Relaxed structures: Zn2Ga3AlO8

One point defect at a time was put into Zn2Ga3AlO8: O vacancy (next to 1 Al, 2 Ga and 1 Zn); Zn vacancy; Zn-on-Ga antisite. The perfect cell has 28 atoms. Its lattice was held, and the atoms relaxed.

Zn2Ga3AlO8 (R-3m), relaxed in r2SCAN (VASP):
{"group": "R-3m", "cell": {"a": 5.874, "c": 14.264}, "sites": [["Al", "3a", 0, 0, 0], ["Ga", "9d", 0, 0.5, 0.5], ["O", "6c", 0, 0, 0.2383], ["O", "18h", 0.0365, 0.5183, 0.7507], ["Zn", "6c", 0, 0, 0.3758]]}

A neutral O vacancy (next to 1 Al, 2 Ga and 1 Zn) in Zn2Ga3AlO8 (R-3m), 28-atom cell, relaxed in r2SCAN (VASP):
27
Lattice="-5.8735 0 0 2.9368 -5.0866 0 2.9368 -1.6955 9.5097" pbc="T T T"
Al -2.937 -4.923 0.064
Zn -2.937 -1.606 0.602
O -2.937 -3.489 1.236
O -4.585 -0.706 1.182
O -1.288 -0.706 1.182
O 0 -3.347 1.311
Ga -1.459 -4.201 2.383
Ga 1.459 -4.201 2.383
Ga 0 -1.674 2.366
O 2.937 -5.069 3.395
O 0 -4.898 3.532
O -1.298 -2.619 3.562
O 1.298 -2.619 3.562
Zn -2.937 -1.696 4.152
Al 0 -3.401 4.769
Zn 2.937 -5.164 5.373
O -1.296 -4.219 5.931
O 1.296 -4.219 5.931
O 0 -1.951 6.005
O -2.937 -1.785 6.118
Ga 0 -5.17 7.104
Ga -1.499 -2.653 7.178
Ga 1.499 -2.653 7.178
O 0 -3.483 8.166
O 1.298 -6.099 8.322
O 4.576 -6.099 8.322
Zn 2.937 -4.784 8.76

A neutral Zn vacancy in Zn2Ga3AlO8 (R-3m), 28-atom cell, spin-polarized, relaxed in r2SCAN (VASP):
27
Lattice="-5.8735 0 0 2.9368 -5.0866 0 2.9368 -1.6955 9.5097" pbc="T T T"
Al 2.937 -5.087 0.023
Zn -2.937 -1.696 0.626
O -2.937 -3.573 1.173
O -4.563 -0.757 1.173
O -1.311 -0.757 1.173
O 0 -3.391 1.37
Ga -1.486 -4.249 2.39
Ga 1.486 -4.249 2.39
Ga 0 -1.675 2.39
O 2.937 -5.087 3.355
O 0 -4.912 3.537
O -1.317 -2.631 3.537
O 1.317 -2.631 3.537
Zn -2.937 -1.696 4.166
Al 0 -3.391 4.639
O -1.206 -4.087 5.954
O 1.206 -4.087 5.954
O 0 -1.999 5.954
O -2.937 -1.696 6.131
Ga 0 -5.105 7.167
Ga -1.484 -2.534 7.167
Ga 1.484 -2.534 7.167
O 0 -3.391 8.173
O 1.312 -6.025 8.313
O 4.562 -6.025 8.313
O 2.937 -3.21 8.313
Zn 2.937 -5.087 8.937

A neutral Zn-on-Ga antisite in Zn2Ga3AlO8 (R-3m), 28-atom cell, spin-polarized, relaxed in r2SCAN (VASP):
{"group": "C2/m", "cell": {"a": 10.173, "b": 5.874, "c": 10.096, "beta": 109.63}, "sites": [["Al", "4i", 0.249, 0, 0.2497], ["Ga", "2a", 0, 0, 0], ["Ga", "4e", 0.25, 0.25, 0], ["Ga", "4f", 0.25, 0.25, 0.5], ["O", "4i", 0.131, 0, 0.8926], ["O", "4i", 0.1356, 0.5, 0.3911], ["O", "4i", 0.1424, 0, 0.3756], ["O", "4i", 0.1439, 0.5, 0.8762], ["O", "8j", 0.1331, 0.2226, 0.1232], ["O", "8j", 0.1381, 0.2741, 0.6272], ["Zn", "2d", 0, 0.5, 0.5], ["Zn", "4i", 0.0616, 0.5, 0.1861], ["Zn", "4i", 0.0621, 0, 0.6863]]}

A neutral Zn-on-Ga antisite in Zn2Ga3AlO8 (R-3m), 28-atom cell, spin-polarized, relaxed in PBEsol (VASP):
{"group": "C2/m", "cell": {"a": 10.18, "b": 5.877, "c": 10.108, "beta": 109.62}, "sites": [["Al", "4i", 0.249, 0, 0.2498], ["Ga", "2a", 0, 0, 0], ["Ga", "4e", 0.25, 0.25, 0], ["Ga", "4f", 0.25, 0.25, 0.5], ["O", "4i", 0.1309, 0, 0.8925], ["O", "4i", 0.1352, 0.5, 0.391], ["O", "4i", 0.142, 0, 0.3756], ["O", "4i", 0.1435, 0.5, 0.8762], ["O", "8j", 0.1329, 0.2232, 0.1232], ["O", "8j", 0.138, 0.2734, 0.6272], ["Zn", "2d", 0, 0.5, 0.5], ["Zn", "4i", 0.0617, 0.5, 0.1861], ["Zn", "4i", 0.0623, 0, 0.6862]]}
